Relaxed structures: Fe5Co2Ni3

Films of Fe5Co2Ni3 with (110) faces were cut to different thicknesses. Each has the bulk's composition, and bare surfaces. Indices refer to the conventional cell of the ordered crystal (P2/m). On the tetragonal axes of the simpler crystal in which Co and Ni aren't told apart, (110) is of the type {523}. The in-plane lattice was held at the bulk's, and all atoms relaxed.

Fe5Co2Ni3 (P2/m), spin-polarized, relaxed in PBEsol:
{"group": "P2/m", "cell": {"a": 4.298, "b": 2.472, "c": 10.236, "beta": 97.99}, "sites": [["Co", "2n", 0.0984, 0.5, 0.8001], ["Fe", "1a", 0, 0, 0], ["Fe", "2m", 0.2007, 0, 0.6007], ["Fe", "2m", 0.4006, 0, 0.2], ["Ni", "1e", 0.5, 0.5, 0], ["Ni", "2n", 0.3, 0.5, 0.4008]]}

The (110) surface of Fe5Co2Ni3 (P2/m), 4.3 Å film, spin-polarized, relaxed in PBEsol:
20
Lattice="10.2361 0.0246 0 -0.6086 4.921 0 0 0 16.8433" pbc="T T F"
Fe 2.065 2.72 6.923
Co 2.346 0.25 7.013
Fe 6.065 3.233 7.126
Ni 6.379 0.765 7.203
Fe 0.165 1.212 7.349
Ni -0.132 3.657 7.419
Fe 4.186 1.689 7.611
Ni 3.88 4.182 7.612
Co 8.209 2.175 7.82
Fe 7.922 4.651 7.796
Co 2.036 1.544 9.023
Fe 1.715 3.99 9.047
Fe 6.059 2.031 9.232
Ni 5.756 4.459 9.231
Ni 0.14 0.038 9.424
Fe -0.156 2.483 9.495
Ni 3.866 2.954 9.64
Fe 4.18 0.487 9.717
Co 7.899 3.47 9.83
Fe 8.18 1 9.92

The (110) surface of Fe5Co2Ni3 (P2/m), 6.4 Å film, spin-polarized, relaxed in PBEsol:
30
Lattice="10.2361 0.0246 0 -0.6086 4.921 0 0 0 18.9746" pbc="T T F"
Fe 1.932 2.67 6.623
Co 2.077 0.21 6.67
Fe 6.098 1.996 7.008
Ni 5.705 4.457 7.018
Fe 0.021 1.217 7.366
Ni -0.254 3.66 7.402
Fe 4.19 0.458 7.704
Ni 3.982 2.932 7.757
Co 8.16 2.2 8.091
Fe 7.839 4.657 8.103
Co 2.13 1.502 8.69
Fe 1.845 3.949 8.711
Ni 6.309 0.766 9.063
Fe 6.057 3.233 9.086
Ni 0.31 0.003 9.487
Fe 0.006 2.463 9.487
Fe 4.191 1.719 9.888
Ni 3.939 4.185 9.912
Fe 8.403 1.003 10.263
Co 8.118 3.45 10.285
Fe 2.409 0.294 10.872
Co 2.088 2.751 10.884
Ni 6.266 2.02 11.217
Fe 6.058 4.494 11.27
Ni 0.266 1.267 11.572
Fe -0.009 3.709 11.608
Ni 4.543 0.495 11.956
Fe 4.15 2.956 11.967
Co 8.171 4.742 12.305
Fe 8.315 2.281 12.351

The (110) surface of Fe5Co2Ni3 (P2/m), 8.5 Å film, spin-polarized, relaxed in PBEsol:
40
Lattice="10.2361 0.0246 0 -0.6086 4.921 0 0 0 21.1059" pbc="T T F"
Co 2.096 0.145 6.632
Fe 1.957 2.595 6.604
Fe 6.114 2.019 7.005
Ni 5.705 4.485 7.025
Fe 0.036 1.175 7.348
Ni -0.242 3.618 7.403
Fe 4.181 0.5 7.699
Ni 3.982 2.969 7.755
Co 8.182 2.154 8.121
Fe 7.849 4.614 8.102
Co 2.124 1.496 8.656
Fe 1.84 3.944 8.689
Ni 6.324 0.771 9.067
Fe 6.065 3.231 9.086
Ni 0.299 0.004 9.465
Fe 0.011 2.454 9.507
Fe 4.214 1.742 9.888
Ni 3.936 4.216 9.903
Fe 8.437 0.977 10.305
Co 8.13 3.437 10.288
Fe 2.423 0.285 10.8
Co 2.12 2.746 10.818
Ni 6.315 1.967 11.203
Fe 6.037 4.441 11.218
Ni 0.325 1.234 11.641
Fe 0.004 3.705 11.599
Ni 4.536 0.491 12.039
Fe 4.185 2.952 12.02
Fe 8.41 2.239 12.417
Co 8.127 4.688 12.45
Fe 2.402 1.569 13.004
Co 2.069 4.029 12.985
Fe 6.678 0.762 13.407
Ni 6.269 3.215 13.351
Ni 0.256 2.54 13.703
Fe 0.587 0.063 13.758
Ni 4.546 1.699 14.081
Fe 4.137 4.164 14.101
Co 8.763 1.117 14.473
Fe 8.294 3.588 14.502
